Crystal record: CsYSn2O6 (I-42m)

CsYSn2O6 was modelled from CsLaSn2O6 (I-42m; itself made from BaPbO3 by substitution) by replacing La by Y.

The geometry is from PBEsol (VASP, 520 eV cutoff) under symmetry constraints. Values from the machine-learned potential SevenNet-l3i5 follow a separate relaxation.

Computing times, on virtual CPUs of a shared server
Method | k-points | One run
PBEsol (VASP) | 7×7×7 | 3.5 min on 1 CPU
SevenNet-l3i5 | n/a | 1 s on 1 CPU
One run is the wall time to compute the 10-atom cell from scratch, at fixed geometry with those k-points, plus any analysis of its bands, orbitals and charges, which differs between methods.

A machine-learned potential finds that this structure, once disturbed, distorts and gains at least 38 meV per atom.

data_CsYSn2O6
_symmetry_space_group_name_H-M 'I-42m'
_symmetry_Int_Tables_number 121
_cell_length_a 5.684
_cell_length_b 5.684
_cell_length_c 8.354
_cell_angle_alpha 90
_cell_angle_beta 90
_cell_angle_gamma 90
loop_
_atom_site_label
_atom_site_fract_x
_atom_site_fract_y
_atom_site_fract_z
O1 0.185 0.185 0.2921
O2 0 0.5 0
Sn1 0 0.5 0.25
Cs1 0 0 0
Y1 0 0 0.5

Y has 4 O at 2.29 Å; Sn has 6 O at 2.09 to 2.11 Å.

Property | Method and value
Band gap (eV) | PBEsol gives 0.95
Formation energy (eV/atom) | PBEsol gives −2.046, SevenNet-l3i5 gives −1.883
Volume per atom (Å³) | PBEsol gives 13.49, SevenNet-l3i5 gives 14.06
Harmonic-mean electron mass (m_e) | PBEsol gives 0.281

In PBEsol the gap is nearly direct; the valence edge is mainly O p; the conduction edge is mainly Sn s and O s. Local-orbital PBE in the program CP2K disagrees on the band gap, giving 0.45 eV.

At 0 K, SevenNet-l3i5 finds it unstable, with imaginary vibration at the zone centre (down to 181i cm⁻¹).